Relaxed structures: SnSi6C7

In SnSi6C7, every Sn atom was replaced by Ge or Ta. Each began in the structure of SnSi6C7, and the atoms and the lattice relaxed within its symmetry.

GeSi6C7 (R3m), relaxed in PBEsol (VASP):
{"group": "R3m", "cell": {"a": 3.102, "c": 53.267}, "sites": [["C", "3a", 0, 0, 0.0342], ["C", "3a", 0, 0, 0.2262], ["C", "3a", 0, 0, 0.3207], ["C", "3a", 0, 0, 0.4652], ["C", "3a", 0, 0, 0.6069], ["C", "3a", 0, 0, 0.7513], ["C", "3a", 0, 0, 0.8457], ["Ge", "3a", 0, 0, 0.7141], ["Si", "3a", 0, 0, 0.1907], ["Si", "3a", 0, 0, 0.2852], ["Si", "3a", 0, 0, 0.4296], ["Si", "3a", 0, 0, 0.5713], ["Si", "3a", 0, 0, 0.8102], ["Si", "3a", 0, 0, 0.999]]}

GeSi6C7 (R3m), held on the lattice of SnSi6C7, relaxed in PBEsol (VASP):
{"group": "R3m", "cell": {"a": 3.148, "c": 54.312}, "sites": [["C", "3a", 0, 0, 0.0342], ["C", "3a", 0, 0, 0.2261], ["C", "3a", 0, 0, 0.3207], ["C", "3a", 0, 0, 0.4652], ["C", "3a", 0, 0, 0.6069], ["C", "3a", 0, 0, 0.7513], ["C", "3a", 0, 0, 0.8456], ["Ge", "3a", 0, 0, 0.714], ["Si", "3a", 0, 0, 0.1907], ["Si", "3a", 0, 0, 0.2852], ["Si", "3a", 0, 0, 0.4296], ["Si", "3a", 0, 0, 0.5713], ["Si", "3a", 0, 0, 0.8102], ["Si", "3a", 0, 0, 0.999]]}
